Crystal record: V6Ni6C (Fd-3m)

The starting structure is that of Mo6Ni6C (Fd-3m), with Mo replaced by V.

VASP relaxed the atoms and the lattice in PBE, with PBE PAW potentials (C, V_pv, Ni_pv), a 520 eV cutoff, Gaussian smearing of 0.1 eV and 4×4×4 k-points along the computed cell's own vectors. The spins are collinear and spin–orbit coupling is left out, so no moment has an orbital part. An atom's moment is the part within a sphere round it, so the atoms' moments needn't add up to the cell's.

Computing times, on virtual CPUs of a shared Intel Xeon server
Method | k-points | Work | Runs | Total CPU time
PBE (VASP) | 4×4×4 | 1 cell of 26 atoms, relaxed | 2 | 75 min
A total includes any relaxation, mostly from another method's geometry, and further runs for band edges, spin states, other properties or references, whose cells and meshes can differ.

The PBE formation energy is against the pure elements, each relaxed by the same method, and has no fitted corrections. In a test on known compounds, such values lay typically 0.05 eV per atom from measured enthalpies, and over 0.18 in one case of ten. It doesn't show whether the crystal is stable against other compounds.

The crystal is cubic (Fd-3m). Its 26-atom cell in JSON:
{"lattice_angstrom": [[0.0, 5.3187, 5.3187], [5.3187, 0.0, 5.3187], [5.3187, 5.3187, 0.0]], "species": ["C", "C", "V", "V", "V", "V", "V", "V", "V", "V", "V", "V", "V", "V", "Ni", "Ni", "Ni", "Ni", "Ni", "Ni", "Ni", "Ni", "Ni", "Ni", "Ni", "Ni"], "fractional": [[0.5, 0.5, 0.5], [0.75, 0.75, 0.75], [0.3062, 0.6938, 0.6938], [0.6938, 0.6938, 0.3062], [0.6938, 0.3062, 0.6938], [0.3062, 0.6938, 0.3062], [0.5562, 0.9438, 0.5562], [0.5562, 0.9438, 0.9438], [0.9438, 0.5562, 0.5562], [0.9438, 0.5562, 0.9438], [0.3062, 0.3062, 0.6938], [0.5562, 0.5562, 0.9438], [0.9438, 0.9438, 0.5562], [0.6938, 0.3062, 0.3062], [0.337, 0.337, 0.9889], [0.337, 0.337, 0.337], [0.2611, 0.913, 0.913], [0.913, 0.913, 0.913], [0.9889, 0.337, 0.337], [0.337, 0.9889, 0.337], [0.125, 0.625, 0.125], [0.125, 0.125, 0.625], [0.625, 0.125, 0.125], [0.125, 0.125, 0.125], [0.913, 0.913, 0.2611], [0.913, 0.2611, 0.913]]}

Spin moments in μB, in the same order of atoms:
PBE: 0.00 0.00 0.00 0.00 0.00 0.00 0.00 0.00 0.00 0.00 0.00 0.00 0.00 0.00 0.00 0.00 0.00 0.00 0.00 0.00 0.00 0.00 0.00 0.00 0.00 0.00

Net spin moment of the 26-atom cell: PBE gives 0.00 μB
Formation energy: PBE gives −0.189 eV/atom
Volume: PBE gives 11.57 Å³ per atom

In PBE the state given has no atom with a moment of 0.1 μB or more, and no gap or one of under 0.1 eV. Its spins started with sizes of 2.5 μB on V and 1.5 μB on Ni. The crystal was relaxed from a start with parallel spins. No antiparallel start was tried, and one might keep its moments. The relaxation kept the symmetry of the atoms and their starting spins. Any distortions of under 0.02 Å were then averaged out.